Crystal record: Zr4RuGa (P4/mcc)

This crystal was modelled from Zr4CoGa (P4/mcc) by replacing Co by Ru.

How was it computed?
The geometry is from r2SCAN (VASP, 450 eV cutoff) under symmetry constraints. Values from PBEsol (VASP) and the machine-learned potential PET-OMat-S follow a separate relaxation.

Computing times, on virtual CPUs of a shared Intel Xeon server
Method | k-points | One run
r2SCAN (VASP) | 5×5×6 | 3 min on 8 CPUs
PBEsol (VASP) | 5×5×6 | 2.6 min on 2 CPUs
PET-OMat-S | n/a | under 1 s on 1 CPU
One run is the wall time to compute the 12-atom cell from scratch, at fixed geometry with those k-points, plus any analysis of its bands, orbitals and charges, which differs between methods.

The density of states is a broadened average over interpolated bands, and can be 20% or more from the value at the Fermi level itself.

Where are the atoms?
data_Zr4RuGa
_symmetry_space_group_name_H-M 'P4/mcc'
_symmetry_Int_Tables_number 124
_cell_length_a 6.558
_cell_length_b 6.558
_cell_length_c 5.684
_cell_angle_alpha 90
_cell_angle_beta 90
_cell_angle_gamma 90
loop_
_atom_site_label
_atom_site_fract_x
_atom_site_fract_y
_atom_site_fract_z
Ru1 0 0 0.25
Ga1 0.5 0.5 0.25
Zr1 0.1577 0.3268 0

What does the calculation predict?
Formation energy (eV/atom): r2SCAN gives −0.435, PBEsol gives −0.402, PET-OMat-S gives −0.405
Volume per atom (Å³): r2SCAN gives 20.37, PBEsol gives 19.70, PET-OMat-S gives 20.32
Bulk modulus (GPa): PET-OMat-S gives 101
Density of states within 0.4 eV of E_F (states/eV per atom): r2SCAN gives 1.10, PBEsol gives 1.18

It has no band gap in r2SCAN, and the states at the Fermi level are mainly Zr d.

What is known of its stability?
At 0 K, PET-OMat-S finds no imaginary vibration at the zone centre.